Computed properties of Rb4TiPtCl12 (P-3m1)

Rb4TiPtCl12 was modelled from Rb4TiPtF12 (P-3m1; itself made from Cs2PtF6 by substitution) by replacing F by Cl.

PBEsol: plane-wave DFT (GPAW), gave the structure
HSE06: hybrid DFT (VASP), at the PBEsol geometry
PET-MAD-S 1.6+D3(BJ): machine-learned potential, relaxed for itself

Computing times, on virtual CPUs of a shared server
Method | k-points | One run
PBEsol (GPAW) | 3×3×2 | 4.2 min on 2 CPUs
HSE06 (VASP) | 2×2×1 | not given
PET-MAD-S 1.6+D3(BJ) | n/a | under 1 s on 1 CPU
One run is the wall time to compute the 18-atom cell from scratch, at fixed geometry with those k-points, plus any analysis of its bands, orbitals and charges, which differs between methods.

Spin-orbit coupling is left out of the properties listed below, though the crystal holds Pt.

Method | Band gap (eV) | Formation energy (eV/atom) | Volume per atom (Å³) | Bulk modulus (GPa)
PBEsol | 1.80 | −1.578 | 27.00 | n/a
HSE06 | 3.26 | n/a | n/a | n/a
PET-MAD-S 1.6+D3(BJ) | n/a | −1.844 | 26.66 | 17

In PBEsol the gap is nearly direct; the valence edge is mainly Pt d and Cl p; the conduction edge is mainly Pt d, Ti d and Cl p.

At 0 K, PET-MAD-S 1.6+D3(BJ) finds no imaginary vibration in a supercell of 72 atoms.

The crystal is trigonal (P-3m1). Its primitive cell in POSCAR format:
Rb4TiPtCl12
1.0
-3.4424 -5.9625 0
6.8849 0 0
0 0 11.8369
Cl Ti Rb Pt
12 1 4 1
Direct
0.8393 0.1607 0.3865
0.8393 0.6787 0.3865
0.3213 0.1607 0.3865
0.1607 0.8393 0.1109
0.1607 0.3214 0.1109
0.6786 0.8393 0.1109
0.8393 0.1607 0.8891
0.8393 0.6786 0.8891
0.3214 0.1607 0.8891
0.1607 0.8393 0.6135
0.1607 0.3213 0.6135
0.6787 0.8393 0.6135
0 0 0.5
0.3333 0.6667 0.3841
0.6667 0.3333 0.121
0.3333 0.6667 0.879
0.6667 0.3333 0.6159
0 0 0